Relaxed structures: Ta3AlB8

In Ta3AlB8, one Ta atom in 12 (site 1 of 2) was replaced by Ti or Nb. All runs used one cell of 48 atoms, in which the atoms and the lattice relaxed.

Ta3AlB8 (P6/mmm), relaxed in r2SCAN:
{"group": "P6/mmm", "cell": {"a": 3.045, "c": 13.46}, "sites": [["Al", "1b", 0, 0, 0.5], ["B", "4h", "1/3", "2/3", 0.1242], ["B", "4h", "1/3", "2/3", 0.3792], ["Ta", "1a", 0, 0, 0], ["Ta", "2e", 0, 0, 0.2453]]}

Ta3AlB8 (P6/mmm), relaxed in PBEsol:
{"group": "P6/mmm", "cell": {"a": 3.043, "c": 13.376}, "sites": [["Al", "1b", 0, 0, 0.5], ["B", "4h", "1/3", "2/3", 0.124], ["B", "4h", "1/3", "2/3", 0.378], ["Ta", "1a", 0, 0, 0], ["Ta", "2e", 0, 0, 0.245]]}

Ti substituting for Ta (site 1 of 2) in Ta3AlB8 (P6/mmm), 1 in 12, relaxed in r2SCAN:
{"group": "P6/mmm", "cell": {"a": 6.085, "c": 13.415}, "sites": [["Al", "1b", 0, 0, 0.5], ["Al", "3g", 0, 0.5, 0.5], ["B", "4h", "1/3", "2/3", 0.1238], ["B", "4h", "1/3", "2/3", 0.379], ["B", "12o", 0.1657, 0.3315, 0.1227], ["B", "12o", 0.1667, 0.3334, 0.3788], ["Ta", "2e", 0, 0, 0.2449], ["Ta", "3f", 0, 0.5, 0], ["Ta", "6i", 0, 0.5, 0.2448], ["Ti", "1a", 0, 0, 0]]}

Ti substituting for Ta (site 1 of 2) in Ta3AlB8 (P6/mmm), 1 in 12, relaxed in PBEsol:
{"group": "P6/mmm", "cell": {"a": 6.08, "c": 13.332}, "sites": [["Al", "1b", 0, 0, 0.5], ["Al", "3g", 0, 0.5, 0.5], ["B", "4h", "1/3", "2/3", 0.1236], ["B", "4h", "1/3", "2/3", 0.3778], ["B", "12o", 0.1657, 0.3314, 0.1225], ["B", "12o", 0.1667, 0.3334, 0.3775], ["Ta", "2e", 0, 0, 0.2446], ["Ta", "3f", 0, 0.5, 0], ["Ta", "6i", 0, 0.5, 0.2445], ["Ti", "1a", 0, 0, 0]]}

Nb substituting for Ta (site 1 of 2) in Ta3AlB8 (P6/mmm), 1 in 12, relaxed in r2SCAN:
{"group": "P6/mmm", "cell": {"a": 6.087, "c": 13.478}, "sites": [["Al", "1b", 0, 0, 0.5], ["Al", "3g", 0, 0.5, 0.5], ["B", "4h", "1/3", "2/3", 0.1245], ["B", "4h", "1/3", "2/3", 0.3793], ["B", "12o", 0.1666, 0.3333, 0.3794], ["B", "12o", 0.1669, 0.3338, 0.1245], ["Nb", "1a", 0, 0, 0], ["Ta", "2e", 0, 0, 0.2455], ["Ta", "3f", 0, 0.5, 0], ["Ta", "6i", 0, 0.5, 0.2458]]}

Nb substituting for Ta (site 1 of 2) in Ta3AlB8 (P6/mmm), 1 in 12, relaxed in PBEsol:
{"group": "P6/mmm", "cell": {"a": 6.086, "c": 13.383}, "sites": [["Al", "1b", 0, 0, 0.5], ["Al", "3g", 0, 0.5, 0.5], ["B", "4h", "1/3", "2/3", 0.1243], ["B", "4h", "1/3", "2/3", 0.378], ["B", "12o", 0.1666, 0.3333, 0.3781], ["B", "12o", 0.1669, 0.3337, 0.1242], ["Nb", "1a", 0, 0, 0], ["Ta", "2e", 0, 0, 0.245], ["Ta", "3f", 0, 0.5, 0], ["Ta", "6i", 0, 0.5, 0.2453]]}
